Relaxed structures: LiHS

One point defect at a time was put into LiHS: Li interstitial; Cu interstitial. The perfect cell has 24 atoms. Its lattice was held, and the atoms relaxed.

A neutral Li interstitial in LiHS (Pmc21), 24-atom cell, relaxed in r2SCAN (VASP):
25
Lattice="3.9192 0 -6.0867 3.9192 0 6.0867 -3.9192 -7.839 0" pbc="T T T"
Li 1.913 -2.008 -4.447
H 4.448 -0.017 -3.067
S 1.869 -7.829 -2.981
S 1.839 -3.917 -2.96
Li 3.942 -3.85 -1.703
Li -1.876 -5.888 -1.492
Li 1.863 -5.859 -1.499
Li 1.755 -1.984 -1.49
H 3.906 -0.691 -0.454
S 3.91 -1.974 -0.052
S -0.002 -5.849 0.022
S 3.924 -5.693 0.01
H -0.015 -4.506 -0.049
S -0.015 -1.808 0.194
H 0.002 -0.464 0.264
H 3.941 -4.609 0.81
Li 1.822 -5.826 1.647
Li 1.996 -1.983 1.601
Li -1.815 -5.831 1.653
H -0.465 -4.603 2.804
H 0.456 -7.755 3.074
S 1.795 -7.833 3.119
S 2.188 -3.897 3.133
H 3.6 -3.694 3.321
Li 2.13 -1.903 4.629

A neutral Li interstitial in LiHS (Pmc21), 24-atom cell, relaxed in PBEsol (GPAW):
25
Lattice="3.8771 0 -6.1521 3.8771 0 6.1521 -3.8771 -7.7492 0" pbc="T T T"
Li 1.885 -1.979 -4.509
H 4.353 -0.069 -3.1
S 1.834 -3.888 -3.009
S 5.71 -0.001 -3.003
Li 3.929 -3.794 -1.719
Li -1.857 -5.834 -1.513
Li 1.827 -5.8 -1.506
Li 1.722 -1.964 -1.498
H 3.877 -0.647 -0.464
H -0.054 -4.437 -0.057
S 3.875 -1.95 -0.064
S -0.018 -5.795 0.047
S 3.865 -5.639 0.004
S -0.001 -1.772 0.221
H 0.014 -0.406 0.278
H 3.846 -4.545 0.824
Li -1.859 -5.802 1.648
Li 1.995 -1.979 1.634
Li 1.779 -5.741 1.695
H -0.41 -4.462 2.784
H 0.388 -7.693 3.09
S 2.229 -3.859 3.184
S 5.625 -0.004 3.15
H 3.702 -3.677 3.355
Li 2.147 -1.888 4.683
